Relaxed structures: Bi2Te2Se

A uniaxial stress strained Bi2Te2Se along [1-100]. Positive strain is tensile. The atoms and the rest of the lattice relaxed, so that the only stress is the imposed one.

Bi2Te2Se (R-3m), -3% uniaxial strain along [1-100], relaxed in r2SCAN+D3(BJ) (our DFT code):
{"group": "C2/m", "cell": {"a": 7.229, "b": 4.338, "c": 10.621, "beta": 101.84}, "sites": [["Bi", "4i", 0.1077, 0.5, 0.8203], ["Se", "2a", 0, 0, 0], ["Te", "4i", 0.2182, 0, 0.6497]]}

Bi2Te2Se (R-3m), -3% uniaxial strain along [1-100], relaxed in rVV10 (our DFT code):
{"group": "C2/m", "cell": {"a": 7.385, "b": 4.43, "c": 10.539, "beta": 102.33}, "sites": [["Bi", "4i", 0.1063, 0.5, 0.816], ["Se", "2a", 0, 0, 0], ["Te", "4i", 0.2147, 0, 0.6407]]}

Bi2Te2Se (R-3m), -3% uniaxial strain along [1-100], relaxed in optB86b-vdW (VASP):
{"group": "C2/m", "cell": {"a": 7.262, "b": 4.358, "c": 10.452, "beta": 102.13}, "sites": [["Bi", "4i", 0.1067, 0.5, 0.8176], ["Se", "2a", 0, 0, 0], ["Te", "4i", 0.215, 0, 0.6411]]}

Bi2Te2Se (R-3m), -3% uniaxial strain along [1-100], relaxed in r2SCAN+D3(BJ)-ATM (our DFT code):
{"group": "C2/m", "cell": {"a": 7.235, "b": 4.343, "c": 10.672, "beta": 101.77}, "sites": [["Bi", "4i", 0.108, 0.5, 0.8211], ["Se", "2a", 0, 0, 0], ["Te", "4i", 0.2188, 0, 0.6513]]}

Bi2Te2Se (R-3m), -3% uniaxial strain along [1-100], relaxed in HSE06+D3(BJ) (our DFT code):
{"group": "C2/m", "cell": {"a": 7.117, "b": 4.272, "c": 10.172, "beta": 102.25}, "sites": [["Bi", "4i", 0.1056, 0.5, 0.8151], ["Se", "2a", 0, 0, 0], ["Te", "4i", 0.2132, 0, 0.6371]]}

Bi2Te2Se (R-3m), -3% uniaxial strain along [1-100], relaxed in LDA (CP2K):
{"group": "C2/m", "cell": {"a": 7.188, "b": 4.312, "c": 10.204, "beta": 102.4}, "sites": [["Bi", "4i", 0.1063, 0.5, 0.8167], ["Se", "2a", 0, 0, 0], ["Te", "4i", 0.2138, 0, 0.6384]]}

Bi2Te2Se (R-3m), -1.5% uniaxial strain along [1-100], relaxed in r2SCAN+D3(BJ) (our DFT code):
{"group": "C2/m", "cell": {"a": 7.34, "b": 4.32, "c": 10.598, "beta": 102.75}, "sites": [["Bi", "4i", 0.1072, 0.5, 0.8203], ["Se", "2a", 0, 0, 0], ["Te", "4i", 0.2172, 0, 0.6496]]}

Bi2Te2Se (R-3m), -1.5% uniaxial strain along [1-100], relaxed in optB86b-vdW (VASP):
{"group": "C2/m", "cell": {"a": 7.373, "b": 4.339, "c": 10.428, "beta": 103.05}, "sites": [["Bi", "4i", 0.1062, 0.5, 0.8175], ["Se", "2a", 0, 0, 0], ["Te", "4i", 0.2142, 0, 0.641]]}

Bi2Te2Se (R-3m), -1.5% uniaxial strain along [1-100], relaxed in r2SCAN+D3(BJ)-ATM (our DFT code):
{"group": "C2/m", "cell": {"a": 7.347, "b": 4.325, "c": 10.649, "beta": 102.68}, "sites": [["Bi", "4i", 0.1074, 0.5, 0.821], ["Se", "2a", 0, 0, 0], ["Te", "4i", 0.2178, 0, 0.6513]]}

Bi2Te2Se (R-3m), -1.5% uniaxial strain along [1-100], relaxed in HSE06+D3(BJ) (our DFT code):
{"group": "C2/m", "cell": {"a": 7.227, "b": 4.254, "c": 10.153, "beta": 103.13}, "sites": [["Bi", "4i", 0.1054, 0.5, 0.8151], ["Se", "2a", 0, 0, 0], ["Te", "4i", 0.2128, 0, 0.6372]]}

Bi2Te2Se (R-3m), +1.5% uniaxial strain along [1-100], relaxed in r2SCAN+D3(BJ) (our DFT code):
{"group": "C2/m", "cell": {"a": 7.563, "b": 4.288, "c": 10.539, "beta": 104.36}, "sites": [["Bi", "4i", 0.1064, 0.5, 0.8202], ["Se", "2a", 0, 0, 0], ["Te", "4i", 0.2162, 0, 0.6496]]}

Bi2Te2Se (R-3m), +1.5% uniaxial strain along [1-100], relaxed in optB86b-vdW (VASP):
{"group": "C2/m", "cell": {"a": 7.598, "b": 4.308, "c": 10.359, "beta": 104.68}, "sites": [["Bi", "4i", 0.1054, 0.5, 0.8172], ["Se", "2a", 0, 0, 0], ["Te", "4i", 0.2132, 0, 0.6406]]}

Bi2Te2Se (R-3m), +1.5% uniaxial strain along [1-100], relaxed in r2SCAN+D3(BJ)-ATM (our DFT code):
{"group": "C2/m", "cell": {"a": 7.57, "b": 4.293, "c": 10.589, "beta": 104.29}, "sites": [["Bi", "4i", 0.1067, 0.5, 0.8209], ["Se", "2a", 0, 0, 0], ["Te", "4i", 0.2168, 0, 0.6512]]}

Bi2Te2Se (R-3m), +1.5% uniaxial strain along [1-100], relaxed in HSE06+D3(BJ) (our DFT code):
{"group": "C2/m", "cell": {"a": 7.447, "b": 4.222, "c": 10.103, "beta": 104.75}, "sites": [["Bi", "4i", 0.1048, 0.5, 0.8151], ["Se", "2a", 0, 0, 0], ["Te", "4i", 0.2122, 0, 0.6373]]}

Bi2Te2Se (R-3m), +3% uniaxial strain along [1-100], relaxed in r2SCAN+D3(BJ) (our DFT code):
{"group": "C2/m", "cell": {"a": 7.675, "b": 4.277, "c": 10.498, "beta": 105.08}, "sites": [["Bi", "4i", 0.1061, 0.5, 0.82], ["Se", "2a", 0, 0, 0], ["Te", "4i", 0.216, 0, 0.6494]]}

Bi2Te2Se (R-3m), +3% uniaxial strain along [1-100], relaxed in rVV10 (our DFT code):
{"group": "C2/m", "cell": {"a": 7.841, "b": 4.369, "c": 10.399, "beta": 105.52}, "sites": [["Bi", "4i", 0.1041, 0.5, 0.8152], ["Se", "2a", 0, 0, 0], ["Te", "4i", 0.2126, 0, 0.6398]]}

Bi2Te2Se (R-3m), +3% uniaxial strain along [1-100], relaxed in optB86b-vdW (VASP):
{"group": "C2/m", "cell": {"a": 7.71, "b": 4.296, "c": 10.314, "beta": 105.44}, "sites": [["Bi", "4i", 0.105, 0.5, 0.817], ["Se", "2a", 0, 0, 0], ["Te", "4i", 0.2128, 0, 0.6403]]}

Bi2Te2Se (R-3m), +3% uniaxial strain along [1-100], relaxed in r2SCAN+D3(BJ)-ATM (our DFT code):
{"group": "C2/m", "cell": {"a": 7.682, "b": 4.282, "c": 10.548, "beta": 105.02}, "sites": [["Bi", "4i", 0.1064, 0.5, 0.8207], ["Se", "2a", 0, 0, 0], ["Te", "4i", 0.2166, 0, 0.651]]}

Bi2Te2Se (R-3m), +3% uniaxial strain along [1-100], relaxed in HSE06+D3(BJ) (our DFT code):
{"group": "C2/m", "cell": {"a": 7.557, "b": 4.21, "c": 10.071, "beta": 105.5}, "sites": [["Bi", "4i", 0.1045, 0.5, 0.815], ["Se", "2a", 0, 0, 0], ["Te", "4i", 0.2121, 0, 0.6373]]}

Bi2Te2Se (R-3m), +3% uniaxial strain along [1-100], relaxed in LDA (CP2K):
{"group": "C2/m", "cell": {"a": 7.632, "b": 4.253, "c": 10.071, "beta": 105.6}, "sites": [["Bi", "4i", 0.1048, 0.5, 0.8162], ["Se", "2a", 0, 0, 0], ["Te", "4i", 0.2119, 0, 0.6375]]}

Bi2Te2Se (R-3m), +3% uniaxial strain along [1-100], other dimensions held, relaxed in r2SCAN+D3(BJ) (our DFT code):
{"group": "C2/m", "cell": {"a": 7.675, "b": 4.302, "c": 10.591, "beta": 103.98}, "sites": [["Bi", "4i", 0.1095, 0.5, 0.822], ["Se", "2a", 0, 0, 0], ["Te", "4i", 0.223, 0, 0.6538]]}

Bi2Te2Se (R-3m), +3% uniaxial strain along [1-100], other dimensions held, relaxed in rVV10 (our DFT code):
{"group": "C2/m", "cell": {"a": 7.841, "b": 4.395, "c": 10.496, "beta": 104.42}, "sites": [["Bi", "4i", 0.1068, 0.5, 0.8167], ["Se", "2a", 0, 0, 0], ["Te", "4i", 0.2186, 0, 0.6436]]}

Bi2Te2Se (R-3m), +3% uniaxial strain along [1-100], other dimensions held, relaxed in optB86b-vdW (VASP):
{"group": "C2/m", "cell": {"a": 7.71, "b": 4.322, "c": 10.413, "beta": 104.29}, "sites": [["Bi", "4i", 0.1081, 0.5, 0.8189], ["Se", "2a", 0, 0, 0], ["Te", "4i", 0.2196, 0, 0.6448]]}

Bi2Te2Se (R-3m), +3% uniaxial strain along [1-100], other dimensions held, relaxed in r2SCAN+D3(BJ)-ATM (our DFT code):
{"group": "C2/m", "cell": {"a": 7.682, "b": 4.306, "c": 10.641, "beta": 103.93}, "sites": [["Bi", "4i", 0.1098, 0.5, 0.8227], ["Se", "2a", 0, 0, 0], ["Te", "4i", 0.2237, 0, 0.6554]]}

Bi2Te2Se (R-3m), +3% uniaxial strain along [1-100], other dimensions held, relaxed in HSE06+D3(BJ) (our DFT code):
{"group": "C2/m", "cell": {"a": 7.557, "b": 4.236, "c": 10.152, "beta": 104.37}, "sites": [["Bi", "4i", 0.1071, 0.5, 0.8164], ["Se", "2a", 0, 0, 0], ["Te", "4i", 0.218, 0, 0.641]]}

Bi2Te2Se (R-3m), +3% uniaxial strain along [1-100], other dimensions held, relaxed in LDA (CP2K):
{"group": "C2/m", "cell": {"a": 7.632, "b": 4.278, "c": 10.164, "beta": 104.5}, "sites": [["Bi", "4i", 0.1075, 0.5, 0.8178], ["Se", "2a", 0, 0, 0], ["Te", "4i", 0.218, 0, 0.6415]]}
